Computed properties of W4Ag (I4/m)

This crystal was built from W4Mo (I4/m; itself made from W by substitution) by replacing Mo by Ag.

PBE: plane-wave DFT (VASP), gave the structure
PET-OMAD-S: machine-learned potential, relaxed for itself

Computing times, on virtual CPUs of a shared server
Method | k-points | One run
PBE (VASP) | 12×12×12 | 3.3 min on 1 CPU
rSCAN (VASP) | 12×12×12 | 2.9 min on 4 CPUs
PET-OMAD-S | n/a | under 1 s on 1 CPU
One run is the wall time to compute the 5-atom cell from scratch, at fixed geometry with those k-points, plus any analysis of its bands, orbitals and charges, which differs between methods.

The plasma energy is the unscreened one, from the bands' slopes on the Fermi surface, which was sampled on a fine grid of its own, and not on the k-mesh. It is not the plasmon's energy, which is shifted by transitions between bands. Among metals that have been measured, Drude fits to optical data mostly come within 10% of such values for simple and noble metals. They are up to about 40% lower for transition metals and their compounds, and lower still for strongly correlated ones. The mean over directions is a root mean square. Spin-orbit coupling can matter with W: in tests on metals with 5d elements, it lowered the plasma energy by 5% typically and 17% at most. The product ρλ of resistivity and mean free path follows from the Fermi surface alone, which was sampled on a fine grid of its own, and not on the k-mesh. It assumes one mean free path λ for all electrons, and gives neither ρ nor λ by itself. The smaller it is, the less resistivity a thin film's or wire's surfaces add. As a guide to real films it is rough: among metals that have been measured, fits to resistivity against thickness match it for some, and are larger for most, at times tenfold. The mean over directions is a harmonic one. Spin-orbit coupling can matter with W: in tests on W and Pt, it raised ρλ by 10 to 25%.

The crystal is tetragonal, I4/m (No. 87), with a = 7.170 Å, c = 3.205 Å. Its sites are Ag 2a (0, 0, 0); W 8h (0.391, 0.189, 0).

At 0 K, PET-OMAD-S finds no imaginary vibration in a supercell of 40 atoms. In PBE it is unstable against its elements.

Property | PBE | PET-OMAD-S
Formation energy (eV/atom) | 0.476 | 0.421
Volume per atom (Å³) | 16.48 | 15.95
Drude plasma energy (mean over directions), in eV | 4.49 | n/a
Resistivity times mean free path, ρλ (mean over directions), in 10⁻¹⁶ Ω m² | 10.40 | n/a

It has no band gap in PBE, and the states at the Fermi level are mainly W d.